Relaxed structures: Ti3Co2NiSi3

A uniaxial stress strained Ti3Co2NiSi3 along [100]. Positive strain is tensile. Indices refer to the conventional cell of the ordered crystal (Amm2). On the hexagonal axes of the simpler crystal in which Co and Ni aren't told apart, [100] is of the type <0001>. The atoms and the rest of the lattice relaxed, so that the only stress is the imposed one.

Ti3Co2NiSi3 (Amm2), -3% uniaxial strain along [100], relaxed in PBEsol (VASP):
{"group": "Amm2", "cell": {"a": 3.558, "b": 10.445, "c": 6.074}, "sites": [["Co", "4d", 0, 0.1229, 0.8757], ["Ni", "2a", 0, 0, 0.2433], ["Si", "2b", 0.5, 0, 0.9984], ["Si", "4d", 0, 0.167, 0.5006], ["Ti", "2b", 0.5, 0, 0.5794], ["Ti", "4e", 0.5, 0.2137, 0.2131]]}

Ti3Co2NiSi3 (Amm2), -1.5% uniaxial strain along [100], relaxed in PBEsol (VASP):
{"group": "Amm2", "cell": {"a": 3.613, "b": 10.38, "c": 6.039}, "sites": [["Co", "4d", 0, 0.1224, 0.876], ["Ni", "2a", 0, 0, 0.2423], ["Si", "2b", 0.5, 0, 0.9984], ["Si", "4d", 0, 0.1671, 0.5006], ["Ti", "2b", 0.5, 0, 0.5767], ["Ti", "4e", 0.5, 0.2152, 0.2146]]}

Ti3Co2NiSi3 (Amm2), +1.5% uniaxial strain along [100], relaxed in PBEsol (VASP):
{"group": "Amm2", "cell": {"a": 3.723, "b": 10.274, "c": 5.98}, "sites": [["Co", "4d", 0, 0.1216, 0.8763], ["Ni", "2a", 0, 0, 0.2409], ["Si", "2b", 0.5, 0, 0.9986], ["Si", "4d", 0, 0.1671, 0.5006], ["Ti", "2b", 0.5, 0, 0.5715], ["Ti", "4e", 0.5, 0.2184, 0.2176]]}

Ti3Co2NiSi3 (Amm2), +3% uniaxial strain along [100], relaxed in PBEsol (VASP):
{"group": "Amm2", "cell": {"a": 3.778, "b": 10.227, "c": 5.955}, "sites": [["Co", "4d", 0, 0.1214, 0.8762], ["Ni", "2a", 0, 0, 0.2405], ["Si", "2b", 0.5, 0, 0.9987], ["Si", "4d", 0, 0.1671, 0.5005], ["Ti", "2b", 0.5, 0, 0.5687], ["Ti", "4e", 0.5, 0.2202, 0.2194]]}

Ti3Co2NiSi3 (Amm2), +3% uniaxial strain along [100], other dimensions held, relaxed in PBEsol (VASP):
{"group": "Amm2", "cell": {"a": 3.778, "b": 10.325, "c": 6.008}, "sites": [["Co", "4d", 0, 0.1216, 0.8761], ["Ni", "2a", 0, 0, 0.2407], ["Si", "2b", 0.5, 0, 0.9986], ["Si", "4d", 0, 0.1671, 0.5005], ["Ti", "2b", 0.5, 0, 0.5701], ["Ti", "4e", 0.5, 0.2195, 0.2187]]}
